Relaxed structures: Na2AgI3

Biaxial strain was applied to Na2AgI3 in the (0001) plane. Positive strain is tensile. Indices refer to the conventional cell of the ordered crystal (P-3m1). The atoms and the rest of the lattice relaxed, so that the only stress is the imposed one.

Na2AgI3 (P-3m1), relaxed in PBEsol (VASP):
{"group": "P-3m1", "cell": {"a": 4.423, "c": 10.842}, "sites": [["Ag", "1a", 0, 0, 0], ["I", "1b", 0, 0, 0.5], ["I", "2d", "1/3", "2/3", 0.8509], ["Na", "2d", "1/3", "2/3", 0.3261]]}

Na2AgI3 (P-3m1), relaxed in LDA (GPAW):
{"group": "P-3m1", "cell": {"a": 4.347, "c": 10.634}, "sites": [["Ag", "1a", 0, 0, 0], ["I", "1b", 0, 0, 0.5], ["I", "2d", "1/3", "2/3", 0.8489], ["Na", "2d", "1/3", "2/3", 0.3271]]}

Na2AgI3 (P-3m1), -0.8% biaxial strain in the (0001) plane, relaxed in PBEsol (VASP):
{"group": "P-3m1", "cell": {"a": 4.387, "c": 10.935}, "sites": [["Ag", "1a", 0, 0, 0], ["I", "1b", 0, 0, 0.5], ["I", "2d", "1/3", "2/3", 0.8506], ["Na", "2d", "1/3", "2/3", 0.3262]]}

Na2AgI3 (P-3m1), +0.8% biaxial strain in the (0001) plane, relaxed in PBEsol (VASP):
{"group": "P-3m1", "cell": {"a": 4.458, "c": 10.75}, "sites": [["Ag", "1a", 0, 0, 0], ["I", "1b", 0, 0, 0.5], ["I", "2d", "1/3", "2/3", 0.8511], ["Na", "2d", "1/3", "2/3", 0.3259]]}

Na2AgI3 (P-3m1), +1.6% biaxial strain in the (0001) plane, relaxed in PBEsol (VASP):
{"group": "P-3m1", "cell": {"a": 4.493, "c": 10.658}, "sites": [["Ag", "1a", 0, 0, 0], ["I", "1b", 0, 0, 0.5], ["I", "2d", "1/3", "2/3", 0.8513], ["Na", "2d", "1/3", "2/3", 0.3258]]}

Na2AgI3 (P-3m1), +1.6% biaxial strain in the (0001) plane, relaxed in LDA (GPAW):
{"group": "P-3m1", "cell": {"a": 4.417, "c": 10.441}, "sites": [["Ag", "1a", 0, 0, 0], ["I", "1b", 0, 0, 0.5], ["I", "2d", "1/3", "2/3", 0.8494], ["Na", "2d", "1/3", "2/3", 0.3268]]}

Na2AgI3 (P-3m1), +1.6% biaxial strain in the (0001) plane, relaxed in r2SCAN (GPAW):
{"group": "P-3m1", "cell": {"a": 4.568, "c": 10.814}, "sites": [["Ag", "1a", 0, 0, 0], ["I", "1b", 0, 0, 0.5], ["I", "2d", "1/3", "2/3", 0.8461], ["Na", "2d", "1/3", "2/3", 0.3277]]}

Na2AgI3 (P-3m1), +1.6% biaxial strain in the (0001) plane, other dimensions held, relaxed in PBEsol (VASP):
{"group": "P-3m1", "cell": {"a": 4.493, "c": 10.842}, "sites": [["Ag", "1a", 0, 0, 0], ["I", "1b", 0, 0, 0.5], ["I", "2d", "1/3", "2/3", 0.8523], ["Na", "2d", "1/3", "2/3", 0.3254]]}
